Relaxed structures: SiSn

The crystal structure of SiSn was changed from R3m to CsCl type or NiAs type. The composition was held, and the atoms and the lattice relaxed within each structure's symmetry.

SiSn (Pm-3m), unstable to distortion according to a learned potential, relaxed in PBE (ABINIT):
{"group": "Pm-3m", "cell": {"a": 3.51}, "sites": [["Si", "1b", 0.5, 0.5, 0.5], ["Sn", "1a", 0, 0, 0]]}

SiSn (P63/mmc), relaxed in PBE (ABINIT):
{"group": "P6_3/mmc", "cell": {"a": 3.907, "c": 6.969}, "sites": [["Si", "2c", "1/3", "2/3", 0.25], ["Sn", "2a", 0, 0, 0]]}
